ScIn3Se4Te2 (Cm)

ScIn3Se4Te2 was built from ScSb3Se4Te2 (Cm; itself made from Sb2Se2Te by substitution) by replacing Sb by In.

We optimised the atoms and lattice with plane-wave r2SCAN+D3(BJ) in our DFT code, keeping the symmetry. We then ran the hybrid HSE06+D3(BJ) (VASP) on the result. For comparison we relaxed it with rVV10 (our DFT code).

Computing times, on virtual CPUs of a shared AMD EPYC server
Method | k-points | One run
r2SCAN+D3(BJ) (our DFT code) | 6×4×6 | 3 min on 1 CPU
rVV10 (our DFT code) | 6×4×6 | 2.4 min on 1 CPU
r2SCAN (VASP) | 6×4×6 | not given
mTASK (VASP) | 6×4×6 | not given
HSEsol+SOC (our DFT code) | 4×2×4 | 11 min on 8 CPUs
HSE06+D3(BJ) (VASP) | 4×2×4 | not given
One run is the wall time to compute the 10-atom cell from scratch, at fixed geometry with those k-points, plus any analysis of its bands, orbitals and charges, which differs between methods.

An atom moved by 1.2 Å as the cell relaxed, so its bonds may not be those that it was built with. The cell's proportions changed by 25% as it relaxed. Spin-orbit coupling is left out of the properties listed below, though the crystal holds Te.

The crystal is monoclinic (Cm). Its primitive cell in extended XYZ format, in Å:
10
Lattice="0 4.1134 0 -0.0209 0 7.1751 9.9126 -2.0567 1.0636" pbc="T T T"
Sc 1.788 0 5.766
Se 0.517 0 1.03
Se 6.698 0 0.958
Se 0.418 2.057 4.569
Se 6.707 2.057 4.503
In 7.885 2.057 2.13
In 2.296 2.057 2.032
In 7.806 0 5.746
Te 3.579 0 3.47
Te 3.592 2.057 6.733

Sc has 3 Se at 2.75 to 2.76 and 3 Te at 2.90 to 2.91 Å.

Method | Band gap (eV) | Formation energy (eV/atom) | Volume per atom (Å³) | Highest TO phonon at Γ (cm⁻¹)
r2SCAN+D3(BJ) | 0.19 | −0.857 | 29.27 | 250
HSE06+D3(BJ) | 0.49 | n/a | n/a | n/a
rVV10 | 0.00 | −0.652 | 30.30 | 220

The r2SCAN+D3(BJ) gap is so narrow that the bands may be crossed or inverted.

At 0 K, r2SCAN+D3(BJ) finds no imaginary vibration at the zone centre.